Relaxed structures: Zn6SSe5

Superlattices of Zn6SSe5 and Mg6SSe5 were built with (001) interfaces. Each has n planes of Zn and then n of Mg, and n was varied. Indices refer to the conventional cell of the ordered crystal (Cm). On the cubic axes of the simpler crystal in which S and Se aren't told apart, (001) is of the type {111}. Each stands free: its atoms and lattice relaxed, so the two kinds of layer share one in-plane lattice. The two pure crystals are given unstrained, in the same structure.

Zn6SSe5 (Cm), relaxed in r2SCAN (VASP):
{"group": "Cm", "cell": {"a": 6.878, "b": 11.923, "c": 6.88, "beta": 109.42}, "sites": [["S", "2a", 0.4584, 0, 0.3752], ["Se", "2a", 0.4593, 0.5, 0.8743], ["Se", "4b", 0.4578, 0.165, 0.8745], ["Se", "4b", 0.4582, 0.3329, 0.3757], ["Zn", "2a", 0.3218, 0.5, 0.4958], ["Zn", "2a", 0.3376, 0, 0.0126], ["Zn", "4b", 0.3335, 0.3331, 0.9994], ["Zn", "4b", 0.3368, 0.1608, 0.4965]]}

Mg3Zn3SSe5 (Cm), 1 + 1 superlattice, relaxed in PBE (VASP):
{"group": "Cm", "cell": {"a": 7.11, "b": 12.32, "c": 7.142, "beta": 109.36}, "sites": [["Mg", "2a", 0.1622, 0.5, 0.9849], ["Mg", "4b", 0.1667, 0.167, 0.0018], ["S", "2a", 0.0381, 0.5, 0.6155], ["Se", "2a", 0.043, 0, 0.1348], ["Se", "4b", 0.0395, 0.1673, 0.6174], ["Se", "4b", 0.0456, 0.3356, 0.1344], ["Zn", "2a", 0.1772, 0, 0.5031], ["Zn", "4b", 0.1629, 0.3395, 0.5023]]}

Mg3Zn3SSe5 (Cm), 2 + 2 superlattice, relaxed in r2SCAN (VASP):
{"group": "Cm", "cell": {"a": 7.034, "b": 12.188, "c": 13.537, "beta": 99.97}, "sites": [["Mg", "2a", 0.1681, 0, 0.5021], ["Mg", "2a", 0.4279, 0.5, 0.7529], ["Mg", "4b", 0.1643, 0.3328, 0.495], ["Mg", "4b", 0.4136, 0.1609, 0.7534], ["S", "2a", 0.2278, 0.5, 0.1873], ["S", "2a", 0.2293, 0, 0.6869], ["Se", "2a", 0.4746, 0, 0.4276], ["Se", "2a", 0.4819, 0.5, 0.946], ["Se", "4b", 0.2284, 0.1671, 0.1882], ["Se", "4b", 0.2297, 0.3328, 0.6868], ["Se", "4b", 0.4762, 0.3355, 0.4277], ["Se", "4b", 0.4835, 0.1651, 0.9464], ["Zn", "2a", 0.1721, 0.5, 0.0108], ["Zn", "2a", 0.4235, 0, 0.2435], ["Zn", "4b", 0.169, 0.1668, 0.0052], ["Zn", "4b", 0.4078, 0.3396, 0.2437]]}

Mg3Zn3SSe5 (Cm), 2 + 2 superlattice, relaxed in PBE (VASP):
{"group": "Cm", "cell": {"a": 7.11, "b": 12.318, "c": 13.673, "beta": 100.0}, "sites": [["Mg", "2a", 0.1683, 0, 0.5029], ["Mg", "2a", 0.4275, 0.5, 0.7526], ["Mg", "4b", 0.1646, 0.3329, 0.4952], ["Mg", "4b", 0.4127, 0.1607, 0.753], ["S", "2a", 0.2287, 0.5, 0.1874], ["S", "2a", 0.2287, 0, 0.6873], ["Se", "2a", 0.4747, 0, 0.4282], ["Se", "2a", 0.4807, 0.5, 0.9457], ["Se", "4b", 0.2292, 0.3328, 0.687], ["Se", "4b", 0.2296, 0.1672, 0.1881], ["Se", "4b", 0.4767, 0.3356, 0.4283], ["Se", "4b", 0.4826, 0.1651, 0.9458], ["Zn", "2a", 0.1703, 0.5, 0.0107], ["Zn", "2a", 0.4246, 0, 0.2436], ["Zn", "4b", 0.1683, 0.1668, 0.0046], ["Zn", "4b", 0.4096, 0.3396, 0.2439]]}

Mg6SSe5 (Cm), relaxed in PBE (VASP):
{"group": "Cm", "cell": {"a": 7.275, "b": 12.606, "c": 7.274, "beta": 109.44}, "sites": [["Mg", "2a", 0.163, 0.5, 0.9873], ["Mg", "2a", 0.1784, 0, 0.5044], ["Mg", "4b", 0.1629, 0.3395, 0.5036], ["Mg", "4b", 0.1664, 0.1671, 0.0006], ["S", "2a", 0.0413, 0.5, 0.6249], ["Se", "2a", 0.0408, 0, 0.126], ["Se", "4b", 0.0416, 0.1672, 0.6238], ["Se", "4b", 0.0423, 0.3353, 0.1256]]}
